Computed properties of KLaSiSe2S2 (P21)

This crystal was built from KYSiS4 (P21) by replacing 50% of the S by Se in an ordered pattern, then replacing Y by La.

How was it computed?
VASP relaxed the cell in HSE06, with PBE PAW potentials (Si, S, K_sv, Se, La), a 450 eV cutoff, Gaussian smearing of 0.02 eV, 25% exact exchange screened at 0.2 1/Å, and energies, forces and stresses corrected to twice the k-points along each axis by r2SCAN's change. A copy was also relaxed with r2SCAN (VASP).

Computing times, on virtual CPUs of a shared Intel Xeon server
Method | k-points | One run
HSE06 (VASP) | 3×3×2 | 9.2 min on 16 CPUs
r2SCAN (VASP) | 5×4×3 | 6.1 min on 4 CPUs
SCAN+rVV10 (VASP) | 5×4×3 | 4.6 min on 4 CPUs
mBJ (VASP) | 5×4×3 | 10 min on 4 CPUs
HSEsol (VASP) | 3×2×2 | 3 min on 16 CPUs
One run is the wall time to compute the 14-atom cell from scratch, at fixed geometry with those k-points, plus any analysis of its bands, orbitals and charges, which differs between methods. Semilocal runs correct the energies, forces and stresses of HSE06 (VASP) for a coarse k-mesh, and a single run's time leaves them out.

The formation energy's elemental references include the S8 molecule. The HSE06 k-mesh is coarse, which can put its gap about 0.05 eV off.

Where are the atoms?
{"space_group": "P21 (No. 4)", "abc_angstrom": [6.76, 6.878, 9.081], "angles": [90, 108.74, 90], "sites": [["Si", "2a", 0.2899, 0.4795, 0.1775], ["S", "2a", 0.0926, 0.4407, 0.9447], ["Se", "2a", 0.1052, 0.4761, 0.3435], ["Se", "2a", 0.4843, 0.7564, 0.2183], ["S", "2a", 0.5197, 0.2589, 0.2178], ["K", "2a", 0.2336, 0.9882, 0.4349], ["La", "2a", 0.2646, 0.0242, 0.9489]]}

What is known of its stability?
At 0 K, the machine-learned potential MACE-MPA-0 finds no imaginary vibration in a supercell of 56 atoms.

What does the calculation predict?
Property | Method and value
Band gap (eV) | HSE06 gives 3.52, r2SCAN gives 2.94
Formation energy (eV/atom) | HSE06 gives −1.543, r2SCAN gives −1.608
Volume per atom (Å³) | HSE06 gives 28.56, r2SCAN gives 28.15

In HSE06 the gap is nearly direct. PBEsol in the program GPAW has no result, as it didn't converge within the allowed steps. LDA in the program GPAW has no result, as it didn't converge within the allowed steps.